Trigonal Pd6In from first principles

This crystal was built from Au6In (R-3) by replacing Au by Pd.

Method
Our DFT code relaxed the cell in r2SCAN, with our DFT code's soft PAW datasets, plane waves to 500 eV, Gaussian smearing of 0.1 eV. A copy was also relaxed with the hybrid HSE06 (our DFT code) and PBEsol (our DFT code).

Computing times, on virtual CPUs of a shared AMD EPYC server
Method | k-points | One run
r2SCAN (our DFT code) | 14×14×14 | 2.5 min on 2 CPUs
r2SCAN (GPAW) | 14×14×14 | not given
PBEsol (our DFT code) | 14×14×14 | 91 s on 2 CPUs
r2SCAN (our DFT code, second run) | 14×14×14 | 93 s on 2 CPUs
HSEsol (our DFT code) | 11×11×11 | 52 s on 16 CPUs
HSE06 (our DFT code) | 11×11×11 | 52 s on 16 CPUs
One run is the wall time to compute the 7-atom cell from scratch, at fixed geometry with those k-points, plus any analysis of its bands, orbitals and charges, which differs between methods.

A machine-learned potential finds that this structure, once disturbed, distorts and gains at least 79 meV per atom. HSE06 tends to make a metal's bands too wide and its moments too large, so a GGA is often nearer to measurement. The density of states is a broadened average over interpolated bands, and can be 20% or more from the value at the Fermi level itself.

Properties
Property | Method and value
Formation energy (eV/atom) | r2SCAN gives −0.165, HSE06 gives −0.253, PBEsol gives −0.133
Volume per atom (Å³) | r2SCAN gives 15.70, HSE06 gives 15.75, PBEsol gives 15.32
Density of states at E_F (states/eV per atom) | r2SCAN gives 0.83, HSE06 gives 0.60, PBEsol gives 0.87
Highest phonon at Γ (cm⁻¹) | PBEsol gives 200

It has no band gap in r2SCAN, and the states at the Fermi level are mainly Pd d. It has none in HSEsol or HSE06 either.

Stability
At 0 K, PBEsol finds no imaginary vibration at the zone centre, though the machine-learned potential PET-OMat-S finds it unstable against strain.

Structure
The crystal is trigonal (R-3). Its primitive cell in JSON:
{"lattice_angstrom": [[0.0, 0.0, 2.7963], [5.8343, 3.3684, 0.9321], [-5.8343, 3.3684, 0.9321]], "species": ["In", "Pd", "Pd", "Pd", "Pd", "Pd", "Pd"], "fractional": [[0.0, 0.0, 0.0], [0.2799, 0.2867, 0.8586], [0.7201, 0.7133, 0.1414], [0.5667, 0.5719, 0.7133], [0.4333, 0.4281, 0.2867], [0.1385, 0.1414, 0.4281], [0.8615, 0.8586, 0.5719]]}